Relaxed structures: GaAlNP

In strained GaAlNP, one P atom in 8 (next to 1 Al and 3 Ga) was replaced by As or Te. All runs used one cell of 32 atoms, in which the atoms and the lattice normal to the strained plane relaxed.

As substituting for P (next to 1 Al and 3 Ga) in GaAlNP (P3m1), under -1% of biaxial strain in the (0001) plane (on the ordered crystal's own axes), 1 in 8, relaxed in LDA (VASP):
{"group": "P3m1", "cell": {"a": 6.841, "c": 11.447}, "sites": [["Al", "1a", 0, 0, 0.0514], ["Al", "1c", "2/3", "1/3", 0.2465], ["Al", "3d", 0.001, 0.5005, 0.0432], ["Al", "3d", 0.1677, 0.3353, 0.2483], ["As", "1a", 0, 0, 0.8406], ["Ga", "1a", 0, 0, 0.4572], ["Ga", "1c", "2/3", "1/3", 0.7502], ["Ga", "3d", 0.169, 0.3379, 0.7451], ["Ga", "3d", 0.5011, 0.0022, 0.4583], ["N", "1a", 0, 0, 0.2852], ["N", "1c", "2/3", "1/3", 0.0825], ["N", "3d", 0.1676, 0.3352, 0.0846], ["N", "3d", 0.5005, 0.001, 0.2871], ["P", "1c", "2/3", "1/3", 0.5481], ["P", "3d", 0.0018, 0.5009, 0.8353], ["P", "3d", 0.1668, 0.3336, 0.5441]]}

Te substituting for P (next to 1 Al and 3 Ga) in GaAlNP (P3m1), under -1% of biaxial strain in the (0001) plane (on the ordered crystal's own axes), 1 in 8, relaxed in LDA (VASP):
{"group": "P3m1", "cell": {"a": 6.841, "c": 11.621}, "sites": [["Al", "1a", 0, 0, 0.0843], ["Al", "1c", "2/3", "1/3", 0.2464], ["Al", "3d", 0.003, 0.5015, 0.0443], ["Al", "3d", 0.1727, 0.3454, 0.2497], ["Ga", "1a", 0, 0, 0.4435], ["Ga", "1c", "2/3", "1/3", 0.7489], ["Ga", "3d", 0.1776, 0.3552, 0.7366], ["Ga", "3d", 0.5021, 0.0042, 0.4583], ["N", "1a", 0, 0, 0.2671], ["N", "1c", "2/3", "1/3", 0.0836], ["N", "3d", 0.1716, 0.3431, 0.0879], ["N", "3d", 0.501, 0.002, 0.2894], ["P", "1c", "2/3", "1/3", 0.5501], ["P", "3d", 0.0014, 0.5007, 0.8348], ["P", "3d", 0.1637, 0.3274, 0.5386], ["Te", "1a", 0, 0, 0.8571]]}
